Relaxed structures: Ta2NbC3

In Ta2NbC3, one C atom in 15 (next to 4 Nb and 2 Ta) was replaced by B, N or P. All runs used one cell of 30 atoms, in which the atoms and the lattice relaxed.

B substituting for C (next to 4 Nb and 2 Ta) in Ta2NbC3 (I4/mmm), 1 in 15, relaxed in PBEsol (Quantum ESPRESSO):
{"group": "I4/m", "cell": {"a": 7.03, "c": 13.375}, "sites": [["B", "2b", 0, 0, 0.5], ["C", "4e", 0, 0, 0.1672], ["C", "8h", 0.1002, 0.7009, 0], ["C", "16i", 0.1005, 0.6996, 0.3316], ["Nb", "2a", 0, 0, 0], ["Nb", "8h", 0.0997, 0.6984, 0.5], ["Ta", "4e", 0, 0, 0.3329], ["Ta", "16i", 0.1006, 0.6992, 0.1644]]}

N substituting for C (next to 4 Nb and 2 Ta) in Ta2NbC3 (I4/mmm), 1 in 15, relaxed in PBEsol (Quantum ESPRESSO):
{"group": "I4/m", "cell": {"a": 7.016, "c": 13.324}, "sites": [["C", "4e", 0, 0, 0.1686], ["C", "8h", 0.101, 0.6987, 0], ["C", "16i", 0.0999, 0.7005, 0.3321], ["N", "2b", 0, 0, 0.5], ["Nb", "2a", 0, 0, 0], ["Nb", "8h", 0.1051, 0.6945, 0.5], ["Ta", "4e", 0, 0, 0.3332], ["Ta", "16i", 0.1006, 0.6992, 0.1647]]}

P substituting for C (next to 4 Nb and 2 Ta) in Ta2NbC3 (I4/mmm), 1 in 15, relaxed in PBEsol (Quantum ESPRESSO):
{"group": "I4/m", "cell": {"a": 7.088, "c": 13.468}, "sites": [["C", "4e", 0, 0, 0.1637], ["C", "8h", 0.1083, 0.7009, 0], ["C", "16i", 0.1002, 0.6996, 0.3314], ["Nb", "2a", 0, 0, 0], ["Nb", "8h", 0.112, 0.6795, 0.5], ["P", "2b", 0, 0, 0.5], ["Ta", "4e", 0, 0, 0.3212], ["Ta", "16i", 0.1014, 0.6987, 0.1648]]}
